Relaxed structures: PtPdGeSi

In PtPdGeSi, every Pt atom was replaced by Co, Ni or Ir. Each began in the structure of PtPdGeSi, and the atoms and the lattice relaxed within its symmetry.

CoPdGeSi (Pm), relaxed in LDA:
{"group": "Pm", "cell": {"a": 5.364, "b": 3.277, "c": 6.004, "beta": 90.47}, "sites": [["Co", "1b", 0.5153, 0.5, 0.6984], ["Co", "1b", 0.9969, 0.5, 0.801], ["Ge", "1a", 0.3124, 0, 0.9], ["Ge", "1b", 0.1811, 0.5, 0.4499], ["Pd", "1a", 0.508, 0, 0.3111], ["Pd", "1a", 0.9942, 0, 0.1833], ["Si", "1a", 0.8075, 0, 0.6056], ["Si", "1b", 0.6845, 0.5, 0.0507]]}

IrPdGeSi (Pm), relaxed in LDA:
{"group": "Pm", "cell": {"a": 5.471, "b": 3.525, "c": 6.083, "beta": 90.1}, "sites": [["Ge", "1a", 0.3155, 0, 0.9161], ["Ge", "1b", 0.1822, 0.5, 0.4237], ["Ir", "1b", 0.5099, 0.5, 0.6977], ["Ir", "1b", 0.9982, 0.5, 0.8001], ["Pd", "1a", 0.5067, 0, 0.3057], ["Pd", "1a", 0.9907, 0, 0.1922], ["Si", "1a", 0.8117, 0, 0.5926], ["Si", "1b", 0.685, 0.5, 0.072]]}

NiPdGeSi (Pm), held on the lattice of PtPdGeSi, relaxed in LDA:
{"group": "Pm", "cell": {"a": 5.649, "b": 3.544, "c": 6.014, "beta": 90.01}, "sites": [["Ge", "1a", 0.3098, 0, 0.1034], ["Ge", "1b", 0.1892, 0.5, 0.561], ["Ni", "1b", 0.52, 0.5, 0.2993], ["Ni", "1b", 0.9823, 0.5, 0.202], ["Pd", "1a", 0.5117, 0, 0.6866], ["Pd", "1a", 0.9925, 0, 0.8177], ["Si", "1a", 0.8059, 0, 0.3965], ["Si", "1b", 0.6886, 0.5, 0.9335]]}
